Relaxed structures: SnSi4C5

Hydrostatic pressure was applied to SnSi4C5. The atoms and the lattice relaxed at each pressure.

SnSi4C5 (I-4), relaxed in PBE+D3 (GPAW):
{"group": "I-4", "cell": {"a": 7.109, "c": 4.512}, "sites": [["C", "2a", 0, 0, 0], ["C", "8g", 0.1113, 0.2823, 0.4701], ["Si", "8g", 0.0987, 0.805, 0.2526], ["Sn", "2d", 0, 0.5, 0.75]]}

SnSi4C5 (I-4), at 3 GPa, relaxed in PBEsol (VASP):
{"group": "I-4", "cell": {"a": 7.047, "c": 4.473}, "sites": [["C", "2a", 0, 0, 0], ["C", "8g", 0.1115, 0.2821, 0.4697], ["Si", "8g", 0.0987, 0.8052, 0.2525], ["Sn", "2d", 0, 0.5, 0.75]]}

SnSi4C5 (I-4), at 6 GPa, relaxed in PBEsol (VASP):
{"group": "I-4", "cell": {"a": 7.015, "c": 4.453}, "sites": [["C", "2a", 0, 0, 0], ["C", "8g", 0.1116, 0.2821, 0.4696], ["Si", "8g", 0.0987, 0.8053, 0.2524], ["Sn", "2d", 0, 0.5, 0.75]]}

SnSi4C5 (I-4), at 12 GPa, relaxed in PBEsol (VASP):
{"group": "I-4", "cell": {"a": 6.956, "c": 4.416}, "sites": [["C", "2a", 0, 0, 0], ["C", "8g", 0.1117, 0.282, 0.4694], ["Si", "8g", 0.0987, 0.8054, 0.2522], ["Sn", "2d", 0, 0.5, 0.75]]}

SnSi4C5 (I-4), at 12 GPa, relaxed in PBE+D3 (GPAW):
{"group": "I-4", "cell": {"a": 6.98, "c": 4.432}, "sites": [["C", "2a", 0, 0, 0], ["C", "8g", 0.1116, 0.2821, 0.4696], ["Si", "8g", 0.0987, 0.8053, 0.2523], ["Sn", "2d", 0, 0.5, 0.75]]}
